Relaxed structures: SnSi3

Films of SnSi3 with (11-20) faces were cut to different thicknesses. Hydrogen caps every broken bond. The in-plane lattice was held at the bulk's, and all atoms relaxed.

The (11-20) surface of SnSi3 (P3m1), 4.0 Å film, hydrogen-capped, relaxed in PBEsol (GPAW):
16
Lattice="6.6716 0 0 0 6.9544 0 0 0 17.7922" pbc="T T F"
H 3.377 2.531 6.447
H 0.138 6.382 6.719
H 3.45 6.623 6.667
H 6.446 2.884 6.751
Sn 2.913 3.444 7.833
Si 3.892 5.81 7.857
Si 0.337 3.53 7.994
Si 6.244 5.757 7.971
Si 0.337 0.053 9.798
Si 6.244 2.279 9.821
Si 3.892 2.333 9.935
Sn 2.913 6.921 9.959
H 6.446 6.361 11.041
H 0.138 2.905 11.073
H 3.45 3.146 11.125
H 3.377 6.009 11.345

The (11-20) surface of SnSi3 (P3m1), 6.0 Å film, hydrogen-capped, relaxed in PBEsol (GPAW):
20
Lattice="6.6716 0 0 0 6.9544 0 0 0 19.7999" pbc="T T F"
H 3.323 2.506 6.412
H 3.511 6.637 6.6
H 6.41 2.902 6.792
H 0.182 6.371 6.787
Sn 2.901 3.453 7.791
Si 3.897 5.812 7.802
Si 0.323 3.518 8.043
Si 6.247 5.761 8.03
Si 0.321 0.029 9.9
Si 6.237 2.289 9.9
Si 3.875 2.351 9.9
Sn 2.918 6.927 9.9
Si 0.323 3.518 11.757
Si 6.247 5.761 11.77
Sn 2.901 3.453 12.009
Si 3.897 5.812 11.998
H 6.41 2.902 13.007
H 0.182 6.371 13.013
H 3.511 6.637 13.2
H 3.323 2.506 13.388

The (11-20) surface of SnSi3 (P3m1), 8.0 Å film, hydrogen-capped, relaxed in PBEsol (GPAW):
24
Lattice="6.6716 0 0 0 6.9544 0 0 0 21.8076" pbc="T T F"
H 3.279 2.512 6.352
H 3.55 6.647 6.566
H 6.38 2.896 6.849
H 0.212 6.371 6.839
Sn 2.9 3.456 7.746
Si 3.901 5.809 7.77
Si 0.33 3.516 8.08
Si 6.244 5.758 8.064
Si 3.88 2.344 9.846
Si 0.309 0.016 9.95
Sn 2.911 6.93 9.863
Si 6.246 2.297 9.95
Si 0.309 3.493 11.858
Sn 2.911 3.453 11.945
Si 6.246 5.774 11.857
Si 3.88 5.821 11.961
Si 0.33 0.039 13.727
Si 6.244 2.281 13.743
Si 3.901 2.332 14.038
Sn 2.9 6.933 14.062
H 0.212 2.894 14.969
H 6.38 6.373 14.959
H 3.55 3.17 15.242
H 3.279 5.989 15.456
